Relaxed structures: AuCu4

Films of AuCu4 with (110) faces were cut to different thicknesses. Each has the bulk's composition, and bare surfaces. Indices refer to the conventional cell of the ordered crystal (I4/m). On the cubic axes of the simpler crystal in which Cu and Au aren't told apart, (110) is of the type {210}. The in-plane lattice was held at the bulk's, and all atoms relaxed.

AuCu4 (I4/m), relaxed in PBEsol:
{"group": "I4/m", "cell": {"a": 5.838, "c": 3.679}, "sites": [["Au", "2a", 0, 0, 0], ["Cu", "8h", 0.0951, 0.3064, 0.5]]}

The (110) surface of AuCu4 (I4/m), 4.1 Å film, relaxed in r2SCAN:
5
Lattice="3.6947 0 0 -1.8473 4.1524 0 0 0 16.3157" pbc="T T F"
Cu 1.847 3.214 6.663
Cu 0 1.68 7.295
Au 1.847 0 8.158
Cu 1.847 2.473 9.021
Cu 0 0.938 9.652

The (110) surface of AuCu4 (I4/m), 4.1 Å film, relaxed in PBEsol:
5
Lattice="3.6795 0 0 -1.8397 4.128 0 0 0 16.3157" pbc="T T F"
Cu 1.84 3.199 6.669
Cu 0 1.665 7.296
Au 1.84 0 8.158
Cu 1.84 2.463 9.019
Cu 0 0.929 9.647

The (110) surface of AuCu4 (I4/m), 8.3 Å film, relaxed in r2SCAN:
10
Lattice="3.6947 0 0 -1.8473 4.1524 0 0 0 20.4437" pbc="T T F"
Cu 1.847 3.127 6.667
Cu 0 1.666 7.363
Au 1.847 0.036 8.059
Cu 1.847 2.478 9.053
Cu 0 0.847 9.843
Cu 0 3.306 10.601
Cu 1.847 1.675 11.391
Au 1.847 4.117 12.384
Cu 0 2.486 13.08
Cu 1.847 1.025 13.777

The (110) surface of AuCu4 (I4/m), 8.3 Å film, relaxed in PBEsol:
10
Lattice="3.6795 0 0 -1.8397 4.128 0 0 0 20.4437" pbc="T T F"
Cu 1.84 3.12 6.684
Cu 0 1.652 7.374
Au 1.84 0.033 8.079
Cu 1.84 2.465 9.057
Cu 0 0.841 9.841
Cu 0 3.287 10.602
Cu 1.84 1.663 11.387
Au 1.84 4.095 12.365
Cu 0 2.477 13.07
Cu 1.84 1.008 13.76

The (110) surface of AuCu4 (I4/m), 12.4 Å film, relaxed in r2SCAN:
15
Lattice="3.6947 0 0 -1.8473 4.1524 0 0 0 24.5718" pbc="T T F"
Cu 1.847 3.136 6.656
Cu 0 1.673 7.343
Au 1.847 0.038 8.051
Cu 1.847 2.483 9.048
Cu 0 0.863 9.813
Cu 0 3.29 10.604
Cu 1.847 1.677 11.406
Au 0 0 12.286
Cu 0 2.476 13.166
Cu 1.847 0.862 13.968
Cu 1.847 3.289 14.759
Cu 0 1.669 15.524
Au 0 4.115 16.521
Cu 1.847 2.48 17.229
Cu 0 1.017 17.916

The (110) surface of AuCu4 (I4/m), 12.4 Å film, relaxed in PBEsol:
15
Lattice="3.6795 0 0 -1.8397 4.128 0 0 0 24.5718" pbc="T T F"
Cu 1.84 3.125 6.682
Cu 0 1.655 7.362
Au 1.84 0.031 8.081
Cu 1.84 2.468 9.063
Cu 0 0.856 9.823
Cu 0 3.271 10.616
Cu 1.84 1.663 11.415
Au 0 0 12.286
Cu 0 2.465 13.157
Cu 1.84 0.857 13.956
Cu 1.84 3.272 14.749
Cu 0 1.66 15.509
Au 0 4.097 16.491
Cu 1.84 2.473 17.209
Cu 0 1.003 17.89

The (110) surface of AuCu4 (I4/m), 16.5 Å film, relaxed in r2SCAN:
20
Lattice="3.6947 0 0 -1.8473 4.1524 0 0 0 28.6999" pbc="T T F"
Cu 1.847 3.11 6.633
Cu 0 1.649 7.329
Au 1.847 0.017 8.03
Cu 1.847 2.465 9.027
Cu 0 0.844 9.805
Cu 0 3.279 10.584
Cu 1.847 1.672 11.391
Au 1.847 4.148 12.281
Cu 0 2.482 13.157
Cu 1.847 0.882 13.935
Cu 1.847 3.271 14.765
Cu 0 1.67 15.543
Au 1.847 0.004 16.419
Cu 1.847 2.481 17.308
Cu 0 0.873 18.116
Cu 0 3.308 18.895
Cu 1.847 1.688 19.673
Au 1.847 4.136 20.67
Cu 0 2.503 21.371
Cu 1.847 1.043 22.066

The (110) surface of AuCu4 (I4/m), 16.5 Å film, relaxed in PBEsol:
20
Lattice="3.6795 0 0 -1.8397 4.128 0 0 0 28.6999" pbc="T T F"
Cu 1.84 3.09 6.67
Cu 0 1.621 7.358
Au 1.84 0 8.07
Cu 1.84 2.439 9.052
Cu 0 0.828 9.825
Cu 0 3.253 10.607
Cu 1.84 1.652 11.41
Au 1.84 4.118 12.291
Cu 0 2.466 13.159
Cu 1.84 0.873 13.935
Cu 1.84 3.255 14.765
Cu 0 1.662 15.54
Au 1.84 0.01 16.408
Cu 1.84 2.476 17.29
Cu 0 0.875 18.093
Cu 0 3.3 18.875
Cu 1.84 1.689 19.648
Au -1.84 4.128 20.629
Cu 0 2.507 21.342
Cu 1.84 1.038 22.03
